Relaxed structures: BaSrZr2O6

The crystal structure of BaSrZr2O6 was changed from Amm2 to Cmmm or Cm. The composition was held, and the atoms and the lattice relaxed within each structure's symmetry.

BaSrZr2O6 (Cmmm), unstable to distortion according to a learned potential, relaxed in PBE (VASP):
{"group": "Cmmm", "cell": {"a": 8.344, "b": 8.4, "c": 4.222}, "sites": [["Ba", "2d", 0, 0, 0.5], ["O", "4f", 0.25, 0.25, 0.5], ["O", "4g", 0.2146, 0.5, 0], ["O", "4i", 0, 0.2209, 0], ["Sr", "2c", 0, 0.5, 0.5], ["Zr", "4e", 0.25, 0.25, 0]]}
